Relaxed structures: Ga7AlN8

Hydrostatic pressure was applied to Ga7AlN8. The atoms and the lattice relaxed at each pressure.

Ga7AlN8 (Cm), relaxed in r2SCAN (VASP):
{"group": "Cm", "cell": {"a": 21.398, "b": 3.178, "c": 5.503, "beta": 104.89}, "sites": [["Al", "2a", 0.1245, 0, 0.7915], ["Ga", "2a", 0.0005, 0, 0.3341], ["Ga", "2a", 0.0008, 0.5, 0.8329], ["Ga", "2a", 0.1247, 0.5, 0.2911], ["Ga", "2a", 0.2488, 0.5, 0.0811], ["Ga", "2a", 0.2492, 0, 0.5844], ["Ga", "2a", 0.3745, 0.5, 0.5412], ["Ga", "2a", 0.375, 0, 0.0416], ["N", "2a", 0.095, 0, 0.4357], ["N", "2a", 0.0958, 0.5, 0.9215], ["N", "2a", 0.2162, 0, 0.8834], ["N", "2a", 0.219, 0.5, 0.3859], ["N", "2a", 0.3436, 0.5, 0.1762], ["N", "2a", 0.3437, 0, 0.6777], ["N", "2a", 0.4691, 0.5, 0.6357], ["N", "2a", 0.4697, 0, 0.1357]]}

Ga7AlN8 (Cm), at 2 GPa, relaxed in r2SCAN (VASP):
{"group": "Cm", "cell": {"a": 21.327, "b": 3.168, "c": 5.486, "beta": 104.89}, "sites": [["Al", "2a", 0.1245, 0, 0.7916], ["Ga", "2a", 0.0005, 0, 0.3342], ["Ga", "2a", 0.0008, 0.5, 0.8329], ["Ga", "2a", 0.1247, 0.5, 0.2911], ["Ga", "2a", 0.2488, 0.5, 0.081], ["Ga", "2a", 0.2491, 0, 0.5844], ["Ga", "2a", 0.3744, 0.5, 0.5411], ["Ga", "2a", 0.375, 0, 0.0416], ["N", "2a", 0.095, 0, 0.4358], ["N", "2a", 0.0958, 0.5, 0.9216], ["N", "2a", 0.2162, 0, 0.8834], ["N", "2a", 0.219, 0.5, 0.3859], ["N", "2a", 0.3436, 0.5, 0.1762], ["N", "2a", 0.3437, 0, 0.6777], ["N", "2a", 0.4691, 0.5, 0.6357], ["N", "2a", 0.4697, 0, 0.1358]]}

Ga7AlN8 (Cm), at 2 GPa, relaxed in PBEsol (VASP):
{"group": "Cm", "cell": {"a": 21.295, "b": 3.162, "c": 5.475, "beta": 104.88}, "sites": [["Al", "2a", 0.1245, 0, 0.7917], ["Ga", "2a", 0.0004, 0, 0.3341], ["Ga", "2a", 0.0007, 0.5, 0.8332], ["Ga", "2a", 0.1247, 0.5, 0.2913], ["Ga", "2a", 0.249, 0.5, 0.081], ["Ga", "2a", 0.2493, 0, 0.584], ["Ga", "2a", 0.3745, 0.5, 0.5413], ["Ga", "2a", 0.375, 0, 0.0416], ["N", "2a", 0.0948, 0, 0.4346], ["N", "2a", 0.0956, 0.5, 0.9225], ["N", "2a", 0.2165, 0, 0.8835], ["N", "2a", 0.219, 0.5, 0.3856], ["N", "2a", 0.3436, 0.5, 0.1764], ["N", "2a", 0.3437, 0, 0.6776], ["N", "2a", 0.4691, 0.5, 0.6359], ["N", "2a", 0.4696, 0, 0.1358]]}

Ga7AlN8 (Cm), at 4 GPa, relaxed in r2SCAN (VASP):
{"group": "Cm", "cell": {"a": 21.259, "b": 3.158, "c": 5.468, "beta": 104.89}, "sites": [["Al", "2a", 0.1245, 0, 0.7917], ["Ga", "2a", 0.0005, 0, 0.3342], ["Ga", "2a", 0.0008, 0.5, 0.8329], ["Ga", "2a", 0.1247, 0.5, 0.2911], ["Ga", "2a", 0.2488, 0.5, 0.0809], ["Ga", "2a", 0.2491, 0, 0.5844], ["Ga", "2a", 0.3744, 0.5, 0.5411], ["Ga", "2a", 0.3751, 0, 0.0417], ["N", "2a", 0.095, 0, 0.4359], ["N", "2a", 0.0958, 0.5, 0.9216], ["N", "2a", 0.2162, 0, 0.8834], ["N", "2a", 0.219, 0.5, 0.3859], ["N", "2a", 0.3436, 0.5, 0.1762], ["N", "2a", 0.3437, 0, 0.6777], ["N", "2a", 0.469, 0.5, 0.6357], ["N", "2a", 0.4698, 0, 0.1357]]}

Ga7AlN8 (Cm), at 4 GPa, relaxed in PBEsol (VASP):
{"group": "Cm", "cell": {"a": 21.224, "b": 3.151, "c": 5.457, "beta": 104.88}, "sites": [["Al", "2a", 0.1245, 0, 0.7917], ["Ga", "2a", 0.0004, 0, 0.3341], ["Ga", "2a", 0.0007, 0.5, 0.8332], ["Ga", "2a", 0.1247, 0.5, 0.2912], ["Ga", "2a", 0.249, 0.5, 0.081], ["Ga", "2a", 0.2493, 0, 0.5841], ["Ga", "2a", 0.3745, 0.5, 0.5412], ["Ga", "2a", 0.375, 0, 0.0416], ["N", "2a", 0.0948, 0, 0.4346], ["N", "2a", 0.0956, 0.5, 0.9225], ["N", "2a", 0.2165, 0, 0.8835], ["N", "2a", 0.219, 0.5, 0.3857], ["N", "2a", 0.3436, 0.5, 0.1763], ["N", "2a", 0.3437, 0, 0.6776], ["N", "2a", 0.469, 0.5, 0.6359], ["N", "2a", 0.4696, 0, 0.1358]]}

Ga7AlN8 (Cm), at 6 GPa, relaxed in r2SCAN (VASP):
{"group": "Cm", "cell": {"a": 21.193, "b": 3.148, "c": 5.452, "beta": 104.88}, "sites": [["Al", "2a", 0.1244, 0, 0.7918], ["Ga", "2a", 0.0006, 0, 0.3343], ["Ga", "2a", 0.0008, 0.5, 0.833], ["Ga", "2a", 0.1247, 0.5, 0.2912], ["Ga", "2a", 0.2488, 0.5, 0.0806], ["Ga", "2a", 0.2491, 0, 0.5842], ["Ga", "2a", 0.3744, 0.5, 0.5409], ["Ga", "2a", 0.3751, 0, 0.0415], ["N", "2a", 0.095, 0, 0.4361], ["N", "2a", 0.0958, 0.5, 0.9218], ["N", "2a", 0.2161, 0, 0.8833], ["N", "2a", 0.219, 0.5, 0.3857], ["N", "2a", 0.3436, 0.5, 0.176], ["N", "2a", 0.3436, 0, 0.6777], ["N", "2a", 0.469, 0.5, 0.6358], ["N", "2a", 0.4698, 0, 0.1359]]}

Ga7AlN8 (Cm), at 6 GPa, relaxed in PBEsol (VASP):
{"group": "Cm", "cell": {"a": 21.158, "b": 3.142, "c": 5.44, "beta": 104.88}, "sites": [["Al", "2a", 0.1244, 0, 0.7917], ["Ga", "2a", 0.0004, 0, 0.3341], ["Ga", "2a", 0.0007, 0.5, 0.8332], ["Ga", "2a", 0.1247, 0.5, 0.2912], ["Ga", "2a", 0.249, 0.5, 0.081], ["Ga", "2a", 0.2493, 0, 0.5841], ["Ga", "2a", 0.3745, 0.5, 0.5412], ["Ga", "2a", 0.375, 0, 0.0416], ["N", "2a", 0.0948, 0, 0.4346], ["N", "2a", 0.0956, 0.5, 0.9225], ["N", "2a", 0.2165, 0, 0.8835], ["N", "2a", 0.219, 0.5, 0.3857], ["N", "2a", 0.3436, 0.5, 0.1763], ["N", "2a", 0.3437, 0, 0.6776], ["N", "2a", 0.469, 0.5, 0.6359], ["N", "2a", 0.4696, 0, 0.1358]]}

Ga7AlN8 (Cm), at 8 GPa, relaxed in r2SCAN (VASP):
{"group": "Cm", "cell": {"a": 21.131, "b": 3.139, "c": 5.436, "beta": 104.88}, "sites": [["Al", "2a", 0.1244, 0, 0.7919], ["Ga", "2a", 0.0006, 0, 0.3345], ["Ga", "2a", 0.0008, 0.5, 0.8331], ["Ga", "2a", 0.1247, 0.5, 0.2912], ["Ga", "2a", 0.2488, 0.5, 0.0805], ["Ga", "2a", 0.2491, 0, 0.5841], ["Ga", "2a", 0.3744, 0.5, 0.5409], ["Ga", "2a", 0.3751, 0, 0.0415], ["N", "2a", 0.095, 0, 0.4361], ["N", "2a", 0.0958, 0.5, 0.9219], ["N", "2a", 0.2161, 0, 0.8832], ["N", "2a", 0.219, 0.5, 0.3856], ["N", "2a", 0.3436, 0.5, 0.176], ["N", "2a", 0.3436, 0, 0.6776], ["N", "2a", 0.469, 0.5, 0.6359], ["N", "2a", 0.4698, 0, 0.136]]}

Ga7AlN8 (Cm), at 8 GPa, relaxed in PBEsol (VASP):
{"group": "Cm", "cell": {"a": 21.094, "b": 3.132, "c": 5.423, "beta": 104.88}, "sites": [["Al", "2a", 0.1244, 0, 0.7917], ["Ga", "2a", 0.0004, 0, 0.3341], ["Ga", "2a", 0.0007, 0.5, 0.8332], ["Ga", "2a", 0.1248, 0.5, 0.2912], ["Ga", "2a", 0.249, 0.5, 0.0809], ["Ga", "2a", 0.2493, 0, 0.5842], ["Ga", "2a", 0.3745, 0.5, 0.5412], ["Ga", "2a", 0.375, 0, 0.0416], ["N", "2a", 0.0948, 0, 0.4346], ["N", "2a", 0.0956, 0.5, 0.9225], ["N", "2a", 0.2165, 0, 0.8835], ["N", "2a", 0.219, 0.5, 0.3857], ["N", "2a", 0.3436, 0.5, 0.1763], ["N", "2a", 0.3437, 0, 0.6776], ["N", "2a", 0.469, 0.5, 0.6359], ["N", "2a", 0.4696, 0, 0.1358]]}
